Relaxed structures: Al6Se5S

Biaxial strain was applied to Al6Se5S in the (0001) plane. Positive strain is tensile. The atoms and the rest of the lattice relaxed, so that the only stress is the imposed one.

Al6Se5S (P3m1), relaxed in HSE06+D3 (VASP):
{"group": "P3m1", "cell": {"a": 3.703, "c": 24.97}, "sites": [["Al", "1a", 0, 0, 0.0073], ["Al", "1a", 0, 0, 0.1103], ["Al", "1b", "1/3", "2/3", 0.6707], ["Al", "1b", "1/3", "2/3", 0.7737], ["Al", "1c", "2/3", "1/3", 0.3339], ["Al", "1c", "2/3", "1/3", 0.437], ["S", "1b", "1/3", "2/3", 0.295], ["Se", "1a", 0, 0, 0.6243], ["Se", "1a", 0, 0, 0.82], ["Se", "1b", "1/3", "2/3", 0.4833], ["Se", "1c", "2/3", "1/3", 0.1566], ["Se", "1c", "2/3", "1/3", 0.961]]}

Al6Se5S (P3m1), -3% biaxial strain in the (0001) plane, relaxed in HSE06+D3 (VASP):
{"group": "P3m1", "cell": {"a": 3.592, "c": 25.35}, "sites": [["Al", "1a", 0, 0, 0.0077], ["Al", "1a", 0, 0, 0.1093], ["Al", "1b", "1/3", "2/3", 0.6714], ["Al", "1b", "1/3", "2/3", 0.773], ["Al", "1c", "2/3", "1/3", 0.3349], ["Al", "1c", "2/3", "1/3", 0.4366], ["S", "1b", "1/3", "2/3", 0.2944], ["Se", "1a", 0, 0, 0.6237], ["Se", "1a", 0, 0, 0.8207], ["Se", "1b", "1/3", "2/3", 0.4843], ["Se", "1c", "2/3", "1/3", 0.157], ["Se", "1c", "2/3", "1/3", 0.96]]}

Al6Se5S (P3m1), -3% biaxial strain in the (0001) plane, relaxed in rev-vdW-DF2 (VASP):
{"group": "P3m1", "cell": {"a": 3.619, "c": 24.788}, "sites": [["Al", "1a", 0, 0, 0.0067], ["Al", "1a", 0, 0, 0.111], ["Al", "1b", "1/3", "2/3", 0.67], ["Al", "1b", "1/3", "2/3", 0.7742], ["Al", "1c", "2/3", "1/3", 0.3332], ["Al", "1c", "2/3", "1/3", 0.4376], ["S", "1b", "1/3", "2/3", 0.2911], ["Se", "1a", 0, 0, 0.6201], ["Se", "1a", 0, 0, 0.8241], ["Se", "1b", "1/3", "2/3", 0.4874], ["Se", "1c", "2/3", "1/3", 0.1608], ["Se", "1c", "2/3", "1/3", 0.9569]]}

Al6Se5S (P3m1), -3% biaxial strain in the (0001) plane, relaxed in r2SCAN+D3(BJ) (VASP):
{"group": "P3m1", "cell": {"a": 3.598, "c": 24.861}, "sites": [["Al", "1a", 0, 0, 0.0071], ["Al", "1a", 0, 0, 0.1107], ["Al", "1b", "1/3", "2/3", 0.6703], ["Al", "1b", "1/3", "2/3", 0.7739], ["Al", "1c", "2/3", "1/3", 0.3336], ["Al", "1c", "2/3", "1/3", 0.4373], ["S", "1b", "1/3", "2/3", 0.2925], ["Se", "1a", 0, 0, 0.6218], ["Se", "1a", 0, 0, 0.8225], ["Se", "1b", "1/3", "2/3", 0.4858], ["Se", "1c", "2/3", "1/3", 0.1592], ["Se", "1c", "2/3", "1/3", 0.9585]]}

Al6Se5S (P3m1), -1.5% biaxial strain in the (0001) plane, relaxed in HSE06+D3 (VASP):
{"group": "P3m1", "cell": {"a": 3.648, "c": 25.158}, "sites": [["Al", "1a", 0, 0, 0.0076], ["Al", "1a", 0, 0, 0.1098], ["Al", "1b", "1/3", "2/3", 0.6711], ["Al", "1b", "1/3", "2/3", 0.7733], ["Al", "1c", "2/3", "1/3", 0.3344], ["Al", "1c", "2/3", "1/3", 0.4368], ["S", "1b", "1/3", "2/3", 0.2946], ["Se", "1a", 0, 0, 0.624], ["Se", "1a", 0, 0, 0.8204], ["Se", "1b", "1/3", "2/3", 0.4838], ["Se", "1c", "2/3", "1/3", 0.1569], ["Se", "1c", "2/3", "1/3", 0.9605]]}

Al6Se5S (P3m1), -1.5% biaxial strain in the (0001) plane, relaxed in rev-vdW-DF2 (VASP):
{"group": "P3m1", "cell": {"a": 3.675, "c": 24.589}, "sites": [["Al", "1a", 0, 0, 0.0065], ["Al", "1a", 0, 0, 0.1115], ["Al", "1b", "1/3", "2/3", 0.6696], ["Al", "1b", "1/3", "2/3", 0.7746], ["Al", "1c", "2/3", "1/3", 0.3327], ["Al", "1c", "2/3", "1/3", 0.4378], ["S", "1b", "1/3", "2/3", 0.2914], ["Se", "1a", 0, 0, 0.6204], ["Se", "1a", 0, 0, 0.8238], ["Se", "1b", "1/3", "2/3", 0.487], ["Se", "1c", "2/3", "1/3", 0.1606], ["Se", "1c", "2/3", "1/3", 0.9572]]}

Al6Se5S (P3m1), -1.5% biaxial strain in the (0001) plane, relaxed in r2SCAN+D3(BJ) (VASP):
{"group": "P3m1", "cell": {"a": 3.653, "c": 24.671}, "sites": [["Al", "1a", 0, 0, 0.0068], ["Al", "1a", 0, 0, 0.1111], ["Al", "1b", "1/3", "2/3", 0.67], ["Al", "1b", "1/3", "2/3", 0.7743], ["Al", "1c", "2/3", "1/3", 0.3331], ["Al", "1c", "2/3", "1/3", 0.4375], ["S", "1b", "1/3", "2/3", 0.2928], ["Se", "1a", 0, 0, 0.6221], ["Se", "1a", 0, 0, 0.8222], ["Se", "1b", "1/3", "2/3", 0.4854], ["Se", "1c", "2/3", "1/3", 0.1589], ["Se", "1c", "2/3", "1/3", 0.9589]]}

Al6Se5S (P3m1), +1.5% biaxial strain in the (0001) plane, relaxed in HSE06+D3 (VASP):
{"group": "P3m1", "cell": {"a": 3.759, "c": 24.719}, "sites": [["Al", "1a", 0, 0, 0.007], ["Al", "1a", 0, 0, 0.1109], ["Al", "1b", "1/3", "2/3", 0.6702], ["Al", "1b", "1/3", "2/3", 0.7741], ["Al", "1c", "2/3", "1/3", 0.3332], ["Al", "1c", "2/3", "1/3", 0.4372], ["S", "1b", "1/3", "2/3", 0.2951], ["Se", "1a", 0, 0, 0.6245], ["Se", "1a", 0, 0, 0.8199], ["Se", "1b", "1/3", "2/3", 0.4829], ["Se", "1c", "2/3", "1/3", 0.1566], ["Se", "1c", "2/3", "1/3", 0.9613]]}

Al6Se5S (P3m1), +1.5% biaxial strain in the (0001) plane, relaxed in rev-vdW-DF2 (VASP):
{"group": "P3m1", "cell": {"a": 3.787, "c": 24.15}, "sites": [["Al", "1a", 0, 0, 0.0058], ["Al", "1a", 0, 0, 0.1126], ["Al", "1b", "1/3", "2/3", 0.6687], ["Al", "1b", "1/3", "2/3", 0.7754], ["Al", "1c", "2/3", "1/3", 0.3316], ["Al", "1c", "2/3", "1/3", 0.4384], ["S", "1b", "1/3", "2/3", 0.2918], ["Se", "1a", 0, 0, 0.6207], ["Se", "1a", 0, 0, 0.8234], ["Se", "1b", "1/3", "2/3", 0.4864], ["Se", "1c", "2/3", "1/3", 0.1605], ["Se", "1c", "2/3", "1/3", 0.9578]]}

Al6Se5S (P3m1), +1.5% biaxial strain in the (0001) plane, relaxed in r2SCAN+D3(BJ) (VASP):
{"group": "P3m1", "cell": {"a": 3.764, "c": 24.256}, "sites": [["Al", "1a", 0, 0, 0.0062], ["Al", "1a", 0, 0, 0.1122], ["Al", "1b", "1/3", "2/3", 0.6691], ["Al", "1b", "1/3", "2/3", 0.775], ["Al", "1c", "2/3", "1/3", 0.3321], ["Al", "1c", "2/3", "1/3", 0.438], ["S", "1b", "1/3", "2/3", 0.2934], ["Se", "1a", 0, 0, 0.6226], ["Se", "1a", 0, 0, 0.8216], ["Se", "1b", "1/3", "2/3", 0.4845], ["Se", "1c", "2/3", "1/3", 0.1586], ["Se", "1c", "2/3", "1/3", 0.9597]]}

Al6Se5S (P3m1), +3% biaxial strain in the (0001) plane, relaxed in HSE06+D3 (VASP):
{"group": "P3m1", "cell": {"a": 3.815, "c": 24.518}, "sites": [["Al", "1a", 0, 0, 0.0068], ["Al", "1a", 0, 0, 0.1115], ["Al", "1b", "1/3", "2/3", 0.6697], ["Al", "1b", "1/3", "2/3", 0.7744], ["Al", "1c", "2/3", "1/3", 0.3327], ["Al", "1c", "2/3", "1/3", 0.4375], ["S", "1b", "1/3", "2/3", 0.2955], ["Se", "1a", 0, 0, 0.6247], ["Se", "1a", 0, 0, 0.8195], ["Se", "1b", "1/3", "2/3", 0.4825], ["Se", "1c", "2/3", "1/3", 0.1565], ["Se", "1c", "2/3", "1/3", 0.9618]]}

Al6Se5S (P3m1), +3% biaxial strain in the (0001) plane, relaxed in rev-vdW-DF2 (VASP):
{"group": "P3m1", "cell": {"a": 3.843, "c": 23.912}, "sites": [["Al", "1a", 0, 0, 0.0055], ["Al", "1a", 0, 0, 0.1133], ["Al", "1b", "1/3", "2/3", 0.6681], ["Al", "1b", "1/3", "2/3", 0.7759], ["Al", "1c", "2/3", "1/3", 0.3309], ["Al", "1c", "2/3", "1/3", 0.4387], ["S", "1b", "1/3", "2/3", 0.292], ["Se", "1a", 0, 0, 0.6208], ["Se", "1a", 0, 0, 0.8232], ["Se", "1b", "1/3", "2/3", 0.486], ["Se", "1c", "2/3", "1/3", 0.1605], ["Se", "1c", "2/3", "1/3", 0.9582]]}

Al6Se5S (P3m1), +3% biaxial strain in the (0001) plane, relaxed in r2SCAN+D3(BJ) (VASP):
{"group": "P3m1", "cell": {"a": 3.82, "c": 24.029}, "sites": [["Al", "1a", 0, 0, 0.0059], ["Al", "1a", 0, 0, 0.1128], ["Al", "1b", "1/3", "2/3", 0.6686], ["Al", "1b", "1/3", "2/3", 0.7754], ["Al", "1c", "2/3", "1/3", 0.3314], ["Al", "1c", "2/3", "1/3", 0.4383], ["S", "1b", "1/3", "2/3", 0.2936], ["Se", "1a", 0, 0, 0.6228], ["Se", "1a", 0, 0, 0.8213], ["Se", "1b", "1/3", "2/3", 0.4842], ["Se", "1c", "2/3", "1/3", 0.1586], ["Se", "1c", "2/3", "1/3", 0.9601]]}

Al6Se5S (P3m1), +3% biaxial strain in the (0001) plane, other dimensions held, relaxed in HSE06+D3 (VASP):
{"group": "P3m1", "cell": {"a": 3.815, "c": 24.975}, "sites": [["Al", "1a", 0, 0, 0.0071], ["Al", "1a", 0, 0, 0.11], ["Al", "1b", "1/3", "2/3", 0.671], ["Al", "1b", "1/3", "2/3", 0.7739], ["Al", "1c", "2/3", "1/3", 0.3339], ["Al", "1c", "2/3", "1/3", 0.4369], ["S", "1b", "1/3", "2/3", 0.2972], ["Se", "1a", 0, 0, 0.6267], ["Se", "1a", 0, 0, 0.8182], ["Se", "1b", "1/3", "2/3", 0.4812], ["Se", "1c", "2/3", "1/3", 0.1543], ["Se", "1c", "2/3", "1/3", 0.9628]]}

Al6Se5S (P3m1), +3% biaxial strain in the (0001) plane, other dimensions held, relaxed in rev-vdW-DF2 (VASP):
{"group": "P3m1", "cell": {"a": 3.843, "c": 24.374}, "sites": [["Al", "1a", 0, 0, 0.0065], ["Al", "1a", 0, 0, 0.1125], ["Al", "1b", "1/3", "2/3", 0.6689], ["Al", "1b", "1/3", "2/3", 0.7749], ["Al", "1c", "2/3", "1/3", 0.3318], ["Al", "1c", "2/3", "1/3", 0.4379], ["S", "1b", "1/3", "2/3", 0.2934], ["Se", "1a", 0, 0, 0.6223], ["Se", "1a", 0, 0, 0.8216], ["Se", "1b", "1/3", "2/3", 0.4844], ["Se", "1c", "2/3", "1/3", 0.159], ["Se", "1c", "2/3", "1/3", 0.9599]]}

Al6Se5S (P3m1), +3% biaxial strain in the (0001) plane, other dimensions held, relaxed in r2SCAN+D3(BJ) (VASP):
{"group": "P3m1", "cell": {"a": 3.82, "c": 24.469}, "sites": [["Al", "1a", 0, 0, 0.0065], ["Al", "1a", 0, 0, 0.1116], ["Al", "1b", "1/3", "2/3", 0.6696], ["Al", "1b", "1/3", "2/3", 0.7747], ["Al", "1c", "2/3", "1/3", 0.3325], ["Al", "1c", "2/3", "1/3", 0.4377], ["S", "1b", "1/3", "2/3", 0.2951], ["Se", "1a", 0, 0, 0.6244], ["Se", "1a", 0, 0, 0.8199], ["Se", "1b", "1/3", "2/3", 0.4829], ["Se", "1c", "2/3", "1/3", 0.1568], ["Se", "1c", "2/3", "1/3", 0.9613]]}
